Relaxed structures: BP

Hydrostatic pressure was applied to BP. The atoms and the lattice relaxed at each pressure.

BP (P63mc), at 2 GPa, relaxed in PBEsol (Quantum ESPRESSO):
{"group": "P6_3mc", "cell": {"a": 3.167, "c": 5.255}, "sites": [["B", "2b", "1/3", "2/3", 0.0005], ["P", "2b", "1/3", "2/3", 0.3745]]}

BP (P63mc), at 2 GPa, relaxed in PBE+D3(BJ) (ABINIT):
{"group": "P6_3mc", "cell": {"a": 3.157, "c": 5.237}, "sites": [["B", "2b", "1/3", "2/3", 0.0005], ["P", "2b", "1/3", "2/3", 0.3745]]}

BP (P63mc), at 2 GPa, relaxed in r2SCAN (VASP):
{"group": "P6_3mc", "cell": {"a": 3.175, "c": 5.27}, "sites": [["B", "2b", "1/3", "2/3", 0.0005], ["P", "2b", "1/3", "2/3", 0.3745]]}

BP (P63mc), at 4 GPa, relaxed in PBE+D3(BJ) (ABINIT):
{"group": "P6_3mc", "cell": {"a": 3.145, "c": 5.218}, "sites": [["B", "2b", "1/3", "2/3", 0.0006], ["P", "2b", "1/3", "2/3", 0.3744]]}

BP (P63mc), at 4 GPa, relaxed in r2SCAN (VASP):
{"group": "P6_3mc", "cell": {"a": 3.164, "c": 5.251}, "sites": [["B", "2b", "1/3", "2/3", 0.0005], ["P", "2b", "1/3", "2/3", 0.3745]]}

BP (P63mc), at 8 GPa, relaxed in PBE+D3(BJ) (ABINIT):
{"group": "P6_3mc", "cell": {"a": 3.123, "c": 5.183}, "sites": [["B", "2b", "1/3", "2/3", 0.0006], ["P", "2b", "1/3", "2/3", 0.3744]]}

BP (P63mc), at 8 GPa, relaxed in r2SCAN (VASP):
{"group": "P6_3mc", "cell": {"a": 3.142, "c": 5.216}, "sites": [["B", "2b", "1/3", "2/3", 0.0006], ["P", "2b", "1/3", "2/3", 0.3744]]}
